Relaxed structures: CuZn

In CuZn, a fraction x of the Cu atoms was replaced by Au. Every composition used one cell of 4 atoms with 2 of these sites, and the atoms and the lattice relaxed.

CuZn (Pm-3m), relaxed in RPBE (Quantum ESPRESSO):
{"group": "Pm-3m", "cell": {"a": 2.992}, "sites": [["Cu", "1a", 0, 0, 0], ["Zn", "1b", 0.5, 0.5, 0.5]]}

CuAuZn2 (Fm-3m), unstable to distortion according to a learned potential, relaxed in PBE (VASP):
{"group": "Fm-3m", "cell": {"a": 6.178}, "sites": [["Au", "4a", 0, 0, 0], ["Cu", "4b", 0, 0, 0.5], ["Zn", "8c", 0.25, 0.25, 0.25]]}

CuAuZn2 (Fm-3m), unstable to distortion according to a learned potential, relaxed in RPBE (Quantum ESPRESSO):
{"group": "Fm-3m", "cell": {"a": 6.233}, "sites": [["Au", "4a", 0, 0, 0], ["Cu", "4b", 0, 0, 0.5], ["Zn", "8c", 0.25, 0.25, 0.25]]}

AuZn (Pm-3m), relaxed in PBE (VASP):
{"group": "Pm-3m", "cell": {"a": 3.187}, "sites": [["Au", "1a", 0, 0, 0], ["Zn", "1b", 0.5, 0.5, 0.5]]}

AuZn (Pm-3m), relaxed in RPBE (Quantum ESPRESSO):
{"group": "Pm-3m", "cell": {"a": 3.213}, "sites": [["Au", "1a", 0, 0, 0], ["Zn", "1b", 0.5, 0.5, 0.5]]}
